Relaxed structures: La2W2O9

In La2W2O9, one La atom in 4 (site 2 of 2) was replaced by Sr, Ba or Hf. All runs used one cell of 26 atoms, in which the atoms and the lattice relaxed.

Sr substituting for La (site 2 of 2) in La2W2O9 (P-1), 1 in 4, spin-polarized, relaxed in HSE06:
26
Lattice="-7.083 0.0021 0.0053 -0.8067 -2.4417 -6.8762 -0.5979 -7.3124 -0.0129" pbc="T T T"
O -5.739 -8.502 -6.748
O -2.313 -6.02 -6.217
O -6.385 -3.714 -6.022
W -3.295 -4.522 -5.46
O -8.151 -8.55 -5.386
La -3.482 -8.033 -5.113
La -7.196 -6.005 -4.987
O -4.139 -2.915 -4.951
W -6.146 -2.263 -4.961
O -4.536 -5.666 -4.879
O -1.875 -4.185 -4.407
O -5.828 -8.005 -4.332
O -1.951 -6.713 -3.374
O -6.566 -2.909 -3.372
O -2.599 -1.632 -2.831
O -6.628 -5.45 -2.596
O -3.917 -4.112 -2.109
O -4.395 -6.846 -1.854
La -1.408 -3.568 -1.855
W -2.339 -7.527 -1.835
Sr -4.972 -1.699 -1.659
W -5.227 -5.156 -1.539
O -0.324 -1.215 -1.468
O -2.18 -6.152 -0.658
O -6.079 -3.872 -0.536
O -2.669 -1.545 -0.341

Sr substituting for La (site 2 of 2) in La2W2O9 (P-1), 1 in 4, spin-polarized, relaxed in PBEsol:
26
Lattice="-7.0356 0.011 0.015 -0.7889 -2.4467 -6.8257 -0.5846 -7.2549 -0.0385" pbc="T T T"
O -5.652 -8.405 -6.612
O -2.286 -5.992 -6.19
O -6.333 -3.706 -6.02
O -8.094 -8.462 -5.395
W -3.259 -4.501 -5.418
La -3.448 -7.973 -5.11
La -7.124 -5.953 -4.96
W -6.097 -2.249 -4.954
O -4.108 -2.895 -4.875
O -4.515 -5.647 -4.834
O -1.82 -4.153 -4.372
O -5.786 -7.926 -4.24
O -1.921 -6.674 -3.421
O -6.52 -2.914 -3.355
O -2.577 -1.656 -2.834
O -6.594 -5.441 -2.554
O -3.875 -4.079 -2.087
W -2.314 -7.479 -1.86
O -4.337 -6.814 -1.888
La -1.365 -3.6 -1.851
Sr -4.926 -1.716 -1.679
W -5.178 -5.137 -1.49
O -0.313 -1.247 -1.451
O -2.131 -6.062 -0.704
O -6.07 -3.809 -0.544
O -2.676 -1.49 -0.34

Sr substituting for La (site 2 of 2) in La2W2O9 (P-1), 1 in 4, spin-polarized, relaxed in r2SCAN:
26
Lattice="-7.0936 0.0136 0.0081 -0.8012 -2.452 -6.867 -0.5869 -7.289 -0.033" pbc="T T T"
O -5.701 -8.462 -6.696
O -2.314 -6.006 -6.22
O -6.384 -3.711 -6.05
W -3.296 -4.508 -5.452
O -8.151 -8.515 -5.42
La -3.473 -8.018 -5.131
La -7.182 -5.97 -4.994
W -6.158 -2.263 -4.971
O -4.544 -5.662 -4.87
O -4.157 -2.914 -4.904
O -1.858 -4.153 -4.413
O -5.837 -7.977 -4.297
O -1.938 -6.689 -3.412
O -6.585 -2.931 -3.382
O -2.59 -1.643 -2.832
O -6.637 -5.472 -2.573
O -3.925 -4.097 -2.121
W -2.319 -7.505 -1.861
O -4.37 -6.831 -1.884
La -1.399 -3.627 -1.855
Sr -4.973 -1.705 -1.689
W -5.222 -5.155 -1.523
O -0.314 -1.22 -1.458
O -2.15 -6.085 -0.71
O -6.098 -3.845 -0.55
O -2.687 -1.491 -0.33

Sr substituting for La (site 2 of 2) in La2W2O9 (P-1), 1 in 4, spin-polarized, relaxed in r2SCAN+D3(BJ):
26
Lattice="-7.0736 0.0188 0.0068 -0.7984 -2.4445 -6.8396 -0.5798 -7.2583 -0.0364" pbc="T T T"
O -5.674 -8.424 -6.672
O -2.307 -5.981 -6.198
O -6.36 -3.699 -6.035
O -8.124 -8.473 -5.411
W -3.283 -4.487 -5.427
La -3.459 -7.984 -5.113
La -7.153 -5.941 -4.977
W -6.142 -2.254 -4.951
O -4.149 -2.899 -4.872
O -4.532 -5.64 -4.842
O -1.843 -4.124 -4.399
O -5.821 -7.942 -4.267
O -1.931 -6.654 -3.409
O -6.571 -2.93 -3.366
O -2.574 -1.64 -2.823
O -6.627 -5.464 -2.56
O -3.913 -4.075 -2.128
W -2.301 -7.473 -1.857
O -4.349 -6.803 -1.887
La -1.395 -3.633 -1.847
Sr -4.956 -1.699 -1.69
W -5.206 -5.133 -1.523
O -0.302 -1.21 -1.448
O -2.137 -6.041 -0.716
O -6.082 -3.822 -0.555
O -2.681 -1.469 -0.327

Ba substituting for La (site 2 of 2) in La2W2O9 (P-1), 1 in 4, spin-polarized, relaxed in HSE06:
26
Lattice="-7.2044 -0.0484 0.0092 -0.8343 -2.4829 -6.9203 -0.6612 -7.3416 -0.0412" pbc="T T T"
O -5.926 -8.694 -6.896
O -2.393 -6.083 -6.264
O -6.556 -3.837 -5.967
O -8.352 -8.663 -5.465
W -3.394 -4.587 -5.496
La -3.59 -8.118 -5.176
La -7.383 -6.09 -5.049
O -4.272 -3.001 -4.961
W -6.289 -2.337 -4.982
O -4.614 -5.766 -4.936
O -5.998 -8.095 -4.476
O -1.974 -4.241 -4.441
O -1.917 -6.774 -3.375
O -6.754 -2.925 -3.388
O -2.599 -1.639 -2.871
O -6.699 -5.513 -2.678
O -4.007 -4.13 -2.099
O -4.398 -6.831 -1.98
W -2.431 -7.555 -1.863
La -1.483 -3.566 -1.871
Ba -5.102 -1.656 -1.658
W -5.325 -5.203 -1.592
O -0.437 -1.302 -1.381
O -2.254 -6.204 -0.661
O -6.207 -3.993 -0.537
O -2.744 -1.545 -0.32

Ba substituting for La (site 2 of 2) in La2W2O9 (P-1), 1 in 4, spin-polarized, relaxed in PBEsol:
26
Lattice="-7.1429 -0.0319 0.0408 -0.791 -2.509 -6.8657 -0.639 -7.2783 -0.0897" pbc="T T T"
O -5.769 -8.61 -6.742
O -2.355 -6.053 -6.246
O -6.471 -3.834 -5.957
O -8.248 -8.57 -5.489
W -3.336 -4.568 -5.446
La -3.52 -8.07 -5.19
La -7.275 -6.041 -5.014
W -6.205 -2.331 -4.962
O -4.582 -5.755 -4.908
O -4.221 -2.997 -4.836
O -5.912 -8.016 -4.39
O -1.898 -4.228 -4.392
O -1.877 -6.773 -3.469
O -6.694 -2.936 -3.362
O -2.57 -1.682 -2.854
O -6.653 -5.516 -2.618
O -4.318 -6.785 -2.027
O -3.949 -4.095 -2.046
W -2.378 -7.516 -1.91
La -1.409 -3.649 -1.876
Ba -5.037 -1.671 -1.67
W -5.263 -5.185 -1.524
O -0.415 -1.348 -1.354
O -2.152 -6.086 -0.77
O -6.203 -3.921 -0.547
O -2.738 -1.412 -0.288

Ba substituting for La (site 2 of 2) in La2W2O9 (P-1), 1 in 4, spin-polarized, relaxed in r2SCAN:
26
Lattice="-7.2078 -0.0391 0.0299 -0.8115 -2.5111 -6.9078 -0.6522 -7.3182 -0.0783" pbc="T T T"
O -5.837 -8.676 -6.827
O -2.394 -6.074 -6.274
O -6.535 -3.848 -5.986
O -8.331 -8.642 -5.518
W -3.387 -4.579 -5.477
La -3.561 -8.119 -5.208
La -7.353 -6.069 -5.051
W -6.281 -2.353 -4.984
O -4.62 -5.775 -4.937
O -4.282 -3.019 -4.868
O -5.99 -8.071 -4.461
O -1.946 -4.23 -4.433
O -1.898 -6.795 -3.448
O -6.769 -2.95 -3.389
O -2.587 -1.669 -2.856
O -6.704 -5.548 -2.642
O -4.008 -4.121 -2.091
O -4.365 -6.814 -2.021
W -2.402 -7.548 -1.903
La -1.453 -3.664 -1.876
Ba -5.095 -1.661 -1.681
W -5.313 -5.21 -1.563
O -0.428 -1.325 -1.35
O -2.195 -6.12 -0.762
O -6.234 -3.973 -0.547
O -2.762 -1.434 -0.28

Ba substituting for La (site 2 of 2) in La2W2O9 (P-1), 1 in 4, spin-polarized, relaxed in r2SCAN+D3(BJ):
26
Lattice="-7.1839 -0.0347 0.0332 -0.804 -2.506 -6.8809 -0.6457 -7.2898 -0.083" pbc="T T T"
O -5.798 -8.644 -6.799
O -2.386 -6.05 -6.253
O -6.504 -3.839 -5.967
O -8.299 -8.607 -5.51
W -3.371 -4.56 -5.45
La -3.543 -8.09 -5.191
La -7.32 -6.044 -5.033
W -6.259 -2.346 -4.962
O -4.605 -5.755 -4.909
O -4.268 -3.005 -4.828
O -5.967 -8.037 -4.437
O -1.928 -4.207 -4.414
O -1.888 -6.772 -3.45
O -6.75 -2.945 -3.37
O -2.572 -1.671 -2.84
O -6.691 -5.538 -2.629
O -3.991 -4.102 -2.094
O -4.343 -6.787 -2.027
W -2.383 -7.522 -1.899
La -1.442 -3.677 -1.87
Ba -5.074 -1.656 -1.676
W -5.292 -5.191 -1.563
O -0.417 -1.319 -1.331
O -2.178 -6.077 -0.774
O -6.215 -3.955 -0.55
O -2.756 -1.402 -0.27

Hf substituting for La (site 2 of 2) in La2W2O9 (P-1), 1 in 4, spin-polarized, relaxed in HSE06:
26
Lattice="-6.8277 0.0264 -0.1065 -0.8774 -2.3725 -6.8496 -0.5483 -7.4046 0.0806" pbc="T T T"
O -6.214 -3.092 -6.771
O -5.741 -7.844 -6.315
O -2.187 -6.086 -6.076
W -3.198 -4.563 -5.449
O -4.034 -2.868 -5.181
W -5.991 -2.169 -5.236
O -1.176 -8.578 -5.04
La -3.508 -8.032 -4.996
O -4.515 -5.613 -4.838
La -6.977 -6.155 -4.693
O -1.87 -4.21 -4.326
O -6.374 -3.358 -4.006
O -5.763 -8.25 -3.826
O -2.093 -6.771 -3.236
O -2.92 -1.679 -2.736
O -6.465 -5.481 -2.274
O -7.106 -1.218 -2.006
O -3.341 -4.521 -1.898
La -1.185 -3.551 -1.873
Hf -4.979 -1.369 -1.892
W -2.431 -7.672 -1.718
O -4.341 -7.025 -1.66
W -4.906 -5.104 -1.353
O -5.513 -3.214 -1.202
O -2.075 -6.57 -0.386
O -2.392 -1.766 -0.395

Hf substituting for La (site 2 of 2) in La2W2O9 (P-1), 1 in 4, spin-polarized, relaxed in PBEsol:
26
Lattice="-6.7864 0.0358 -0.1142 -0.8774 -2.3717 -6.7953 -0.5345 -7.3694 0.067" pbc="T T T"
O -6.12 -3.117 -6.703
O -5.667 -7.81 -6.322
O -2.172 -6.082 -6.077
W -3.187 -4.544 -5.408
W -5.926 -2.164 -5.156
O -3.99 -2.837 -5.069
O -1.15 -8.539 -5.046
La -3.462 -7.971 -4.941
O -4.51 -5.609 -4.801
La -6.959 -6.108 -4.715
O -1.788 -4.191 -4.333
O -6.314 -3.319 -3.87
O -5.72 -8.165 -3.811
O -2.051 -6.756 -3.26
O -2.913 -1.686 -2.74
O -6.456 -5.455 -2.259
O -3.373 -4.494 -2.047
O -7.027 -1.228 -1.956
La -1.206 -3.545 -1.865
Hf -4.926 -1.38 -1.869
W -2.401 -7.65 -1.695
O -4.344 -6.938 -1.736
W -4.891 -5.091 -1.364
O -5.47 -3.245 -1.119
O -2.081 -6.501 -0.378
O -2.477 -1.746 -0.411

Hf substituting for La (site 2 of 2) in La2W2O9 (P-1), 1 in 4, spin-polarized, relaxed in r2SCAN:
26
Lattice="-6.8432 0.0495 -0.1224 -0.8874 -2.3869 -6.8453 -0.5236 -7.369 0.0488" pbc="T T T"
O -6.185 -3.124 -6.754
O -5.717 -7.808 -6.39
O -2.185 -6.08 -6.116
W -3.208 -4.541 -5.459
O -7.988 -8.535 -5.207
W -5.991 -2.184 -5.202
O -4.043 -2.847 -5.137
La -3.474 -7.992 -4.995
La -6.993 -6.081 -4.764
O -4.523 -5.61 -4.845
O -1.825 -4.162 -4.388
O -5.762 -8.198 -3.864
O -6.366 -3.368 -3.949
O -2.049 -6.748 -3.298
O -2.939 -1.672 -2.744
O -6.485 -5.465 -2.271
O -3.401 -4.488 -2.067
O -7.095 -1.213 -1.985
La -1.22 -3.563 -1.87
Hf -4.986 -1.356 -1.89
O -4.354 -6.936 -1.754
W -2.401 -7.636 -1.732
W -4.916 -5.087 -1.389
O -5.502 -3.227 -1.165
O -2.075 -6.477 -0.427
O -2.467 -1.735 -0.406

Hf substituting for La (site 2 of 2) in La2W2O9 (P-1), 1 in 4, spin-polarized, relaxed in r2SCAN+D3(BJ):
26
Lattice="-6.8269 0.0574 -0.1262 -0.8874 -2.403 -6.7844 -0.5131 -7.3386 0.0187" pbc="T T T"
O -6.173 -3.153 -6.673
O -5.683 -7.831 -6.348
O -2.196 -6.073 -6.101
W -3.203 -4.524 -5.412
O -1.149 -8.562 -5.076
O -4.025 -2.853 -5.07
W -5.983 -2.167 -5.148
La -3.468 -7.963 -4.99
La -6.953 -6.041 -4.832
O -4.504 -5.605 -4.792
O -1.766 -4.152 -4.407
O -5.745 -8.156 -3.843
O -6.318 -3.318 -3.847
O -2.015 -6.714 -3.306
O -2.909 -1.674 -2.745
O -6.478 -5.462 -2.277
O -3.429 -4.447 -2.14
La -1.231 -3.587 -1.867
Hf -4.957 -1.389 -1.86
O -7.082 -1.214 -1.937
W -2.371 -7.609 -1.763
O -4.327 -6.933 -1.775
W -4.909 -5.087 -1.419
O -5.501 -3.234 -1.075
O -2.067 -6.421 -0.476
O -2.515 -1.726 -0.417
